Orthorhombic GaAlTe2 from first principles

The starting structure is a calculated one from the Alexandria database (agm003637910).

Method
Our DFT code relaxed the cell in r2SCAN, with our DFT code's soft PAW datasets, plane waves to 500 eV, Gaussian smearing of 0.02 eV. That geometry also served for the hybrid HSE06 (our DFT code).

Computing times, on virtual CPUs of a shared AMD EPYC server
Method | k-points | One run
r2SCAN (our DFT code) | 4×6×2 | 55 s on 2 CPUs
MS2 (GPAW) | 4×6×2 | not given
TASK (GPAW) | 4×6×2 | not given
HSE06 (our DFT code) | 2×3×1 | 34 s on 2 CPUs
DD-r2SCANH (our DFT code) | 2×3×1 | 53 s on 2 CPUs
One run is the wall time to compute the 16-atom cell from scratch, at fixed geometry with those k-points, plus any analysis of its bands, orbitals and charges, which differs between methods. One run of DD-r2SCANH (our DFT code) leaves out the run for its permittivity.

Spin-orbit coupling is left out of the properties listed below, though the crystal holds Te. For the thermal conductivity, force constants were fitted to randomly displaced supercells, with k-meshes of their own, for the phonons' Boltzmann equation with three-phonon, four-phonon and isotope scattering. The crystal is perfect, ordered and at its 0 K volume, and conduction and scattering by electrons are left out. With r2SCAN or PBEsol, half of about 90 measured crystals came within a fifth and nine in ten within a factor of 2, not counting the softest and most anharmonic, for which no value is given. Heat that tunnels between modes is added, by Wigner's formula. A random alloy can conduct several times less than an ordered one, and tens of times less if its masses differ widely. A learned potential lacks long-range dipole forces, and is typically 10 to 25% from DFT.

Structure
The crystal is orthorhombic (Pnma). Its primitive cell in POSCAR format:
GaAlTe2
1.0
6.8494 0 0
0 4.2259 0
0 0 16.8065
Al Ga Te
4 4 8
Direct
0.8131 0.25 0.3233
0.1869 0.75 0.6767
0.6869 0.75 0.8233
0.3131 0.25 0.1767
0.6409 0.25 0.553
0.3591 0.75 0.447
0.8591 0.75 0.053
0.1409 0.25 0.947
0.5739 0.25 0.9054
0.4261 0.75 0.0946
0.9261 0.75 0.4054
0.0739 0.25 0.5946
0.9281 0.25 0.1742
0.0719 0.75 0.8258
0.5719 0.75 0.6742
0.4281 0.25 0.3258

Stability
At 0 K, r2SCAN finds no imaginary vibration at the zone centre.

Properties
Property | Method and value
Band gap (eV) | r2SCAN gives 1.29, HSE06 gives 1.49
Formation energy (eV/atom) | r2SCAN gives −0.366
Volume per atom (Å³) | r2SCAN gives 30.40
Mean lattice thermal conductivity at 300 K (W/(m K)) | r2SCAN gives 1.28

In r2SCAN the gap is indirect; the valence edge is mainly Te p and Ga s. The machine-learned potential PET-OMat-S disagrees on the mean lattice thermal conductivity at 300 K, giving 0.70 W/(m K). PBEsol in our DFT code disagrees on the band gap, giving 0.77 eV.